Monoclinic In2HfWO7 from first principles

In2HfWO7 was derived from In2Hf2O7 (C2/m; itself made from In2Ge2O7 by substitution) by replacing 50% of the Hf by Si in an ordered pattern, then replacing Si by W.

How was it computed?
The geometry is from PBEsol (VASP, 520 eV cutoff) under symmetry constraints. Values from the machine-learned potential PET-OMat-S follow a separate relaxation.

Computing times, on virtual CPUs of a shared server
Method | k-points | One run
PBEsol (VASP) | 6×6×6 | 3.7 min on 2 CPUs
LAK (VASP) | 6×6×6 | 2.9 min on 6 CPUs
PET-OMat-S | n/a | under 1 s on 1 CPU
One run is the wall time to compute the 11-atom cell from scratch, at fixed geometry with those k-points, plus any analysis of its bands, orbitals and charges, which differs between methods.

The density of states is a broadened average over interpolated bands, and can be 20% or more from the value at the Fermi level itself.

Where are the atoms?
The crystal is monoclinic, Cm (No. 8), with a = 6.633 Å, b = 9.425 Å, c = 5.568 Å, β = 100.6°. Its sites are O 4b (0.236, 0.172, 0.195), 4b (0.270, 0.338, 0.793), 2a (0.985, 0, 0.494), 2a (0.447, 0, 0.727), 2a (0.568, 0, 0.290); In 4b (0.500, 0.191, 0.005); W 2a (0.735, 0, 0.606); Hf 2a (0.254, 0, 0.397).

What is known of its stability?
At 0 K, PET-OMat-S finds no imaginary vibration at the zone centre.

What does the calculation predict?
Property | Method and value
Formation energy (eV/atom) | PBEsol gives −2.094
Volume per atom (Å³) | PBEsol gives 15.55, PET-OMat-S gives 15.60
Bulk modulus (GPa) | PET-OMat-S gives 104
Density of states within 0.4 eV of E_F (states/eV per atom) | PBEsol gives 0.35

It has no band gap in PBEsol, and the states at the Fermi level are mainly W d and In s.